Relaxed structures: Pd3Al

In Pd3Al, every Pd atom was replaced by Mg, Pt or Au. Each began in the structure of Pd3Al, and the atoms and the lattice relaxed within its symmetry.

Pd3Al (I4/mmm), unstable to distortion according to a learned potential, relaxed in r2SCAN-L (VASP):
{"group": "I4/mmm", "cell": {"a": 4.031, "c": 7.297}, "sites": [["Al", "2b", 0, 0, 0.5], ["Pd", "2a", 0, 0, 0], ["Pd", "4d", 0, 0.5, 0.25]]}

Pd3Al (I4/mmm), unstable to distortion according to a learned potential, relaxed in vdW-DF (SIESTA):
{"group": "I4/mmm", "cell": {"a": 4.133, "c": 7.37}, "sites": [["Al", "2b", 0, 0, 0.5], ["Pd", "2a", 0, 0, 0], ["Pd", "4d", 0, 0.5, 0.25]]}

Mg3Al (I4/mmm), relaxed in r2SCAN (VASP):
{"group": "I4/mmm", "cell": {"a": 4.366, "c": 8.636}, "sites": [["Al", "2b", 0, 0, 0.5], ["Mg", "2a", 0, 0, 0], ["Mg", "4d", 0, 0.5, 0.25]]}

Mg3Al (I4/mmm), relaxed in PBEsol (VASP):
{"group": "I4/mmm", "cell": {"a": 4.367, "c": 8.665}, "sites": [["Al", "2b", 0, 0, 0.5], ["Mg", "2a", 0, 0, 0], ["Mg", "4d", 0, 0.5, 0.25]]}

Pt3Al (I4/mmm), unstable to distortion according to a learned potential, relaxed in r2SCAN (VASP):
{"group": "I4/mmm", "cell": {"a": 3.951, "c": 7.654}, "sites": [["Al", "2b", 0, 0, 0.5], ["Pt", "2a", 0, 0, 0], ["Pt", "4d", 0, 0.5, 0.25]]}

Pt3Al (I4/mmm), unstable to distortion according to a learned potential, relaxed in PBEsol (VASP):
{"group": "I4/mmm", "cell": {"a": 3.932, "c": 7.62}, "sites": [["Al", "2b", 0, 0, 0.5], ["Pt", "2a", 0, 0, 0], ["Pt", "4d", 0, 0.5, 0.25]]}

Au3Al (I4/mmm), unstable to distortion according to a learned potential, relaxed in r2SCAN (VASP):
{"group": "I4/mmm", "cell": {"a": 4.018, "c": 8.281}, "sites": [["Al", "2b", 0, 0, 0.5], ["Au", "2a", 0, 0, 0], ["Au", "4d", 0, 0.5, 0.25]]}

Au3Al (I4/mmm), unstable to distortion according to a learned potential, relaxed in PBEsol (VASP):
{"group": "I4/mmm", "cell": {"a": 3.967, "c": 8.322}, "sites": [["Al", "2b", 0, 0, 0.5], ["Au", "2a", 0, 0, 0], ["Au", "4d", 0, 0.5, 0.25]]}

Au3Al (I4/mmm), unstable to distortion according to a learned potential, relaxed in r2SCAN-L (VASP):
{"group": "I4/mmm", "cell": {"a": 4.066, "c": 8.293}, "sites": [["Al", "2b", 0, 0, 0.5], ["Au", "2a", 0, 0, 0], ["Au", "4d", 0, 0.5, 0.25]]}

Au3Al (I4/mmm), unstable to distortion according to a learned potential, relaxed in vdW-DF (SIESTA):
{"group": "I4/mmm", "cell": {"a": 4.137, "c": 8.53}, "sites": [["Al", "2b", 0, 0, 0.5], ["Au", "2a", 0, 0, 0], ["Au", "4d", 0, 0.5, 0.25]]}

Au3Al (I4/mmm), held on the lattice of Pd3Al, relaxed in r2SCAN (VASP):
{"group": "I4/mmm", "cell": {"a": 4.011, "c": 7.262}, "sites": [["Al", "2b", 0, 0, 0.5], ["Au", "2a", 0, 0, 0], ["Au", "4d", 0, 0.5, 0.25]]}

Au3Al (I4/mmm), held on the lattice of Pd3Al, relaxed in PBEsol (VASP):
{"group": "I4/mmm", "cell": {"a": 3.977, "c": 7.246}, "sites": [["Al", "2b", 0, 0, 0.5], ["Au", "2a", 0, 0, 0], ["Au", "4d", 0, 0.5, 0.25]]}
